Crystal record: K2MgZnSTe2 (Cm)

K2MgZnSTe2 was modelled from K2Cd2STe2 (C2/m) by replacing 50% of the Cd by Zn in an ordered pattern, then replacing Cd by Mg.

How was it computed?
r2SCAN: meta-GGA DFT (our DFT code), gave the structure
HSE06: hybrid DFT (VASP), at the r2SCAN geometry
PBEsol: plane-wave DFT (our DFT code), relaxed for itself

Computing times, on virtual CPUs of a shared AMD EPYC server
Method | k-points | One run
r2SCAN (our DFT code) | 6×6×6 | 2.2 min on 1 CPU
PBEsol (our DFT code) | 6×6×6 | 81 s on 1 CPU
SCAN (VASP) | 6×6×6 | not given
TM (VASP) | 6×6×6 | not given
DD-r2SCANH (our DFT code) | 4×4×4 | 2.4 min on 2 CPUs
HSE06 (VASP) | 4×4×4 | not given
One run is the wall time to compute the 7-atom cell from scratch, at fixed geometry with those k-points, plus any analysis of its bands, orbitals and charges, which differs between methods. One run of DD-r2SCANH (our DFT code) leaves out the run for its permittivity.

Spin-orbit coupling is left out of the properties listed below, though the crystal holds Te. The formation energy's elemental references include the S8 molecule.

What does the calculation predict?
Property | Method and value
Band gap (eV) | r2SCAN gives 2.68, HSE06 gives 3.03, PBEsol gives 2.10
Formation energy (eV/atom) | r2SCAN gives −1.167, PBEsol gives −0.957
Volume per atom (Å³) | r2SCAN gives 30.82, PBEsol gives 30.07
Mean static permittivity | r2SCAN gives 9.1, PBEsol gives 10.0
Bulk modulus (GPa) | PBEsol gives 22
Harmonic-mean electron mass (m_e) | PBEsol gives 0.220

In r2SCAN the gap is direct; the valence edge is mainly Te p. The hybrid DD-r2SCANH in our DFT code disagrees on the band gap, giving 3.84 eV.

What is known of its stability?
At 0 K, r2SCAN finds no imaginary vibration at the zone centre.

Where are the atoms?
The crystal is monoclinic (Cm). Its primitive cell in POSCAR format:
K2MgZnSTe2
1.0
0 -4.4041 0
-6.9715 2.2021 0.0413
-2.7524 2.2021 -7.0113
S K Zn Mg Te
1 2 1 1 2
Direct
0.9968 0.996 0.9977
0.5511 0.7939 0.3083
0.4382 0.1905 0.6859
0.8165 0.7004 0.9327
0.1846 0.3001 0.069
0.8165 0.3627 0.2703
0.1962 0.6565 0.736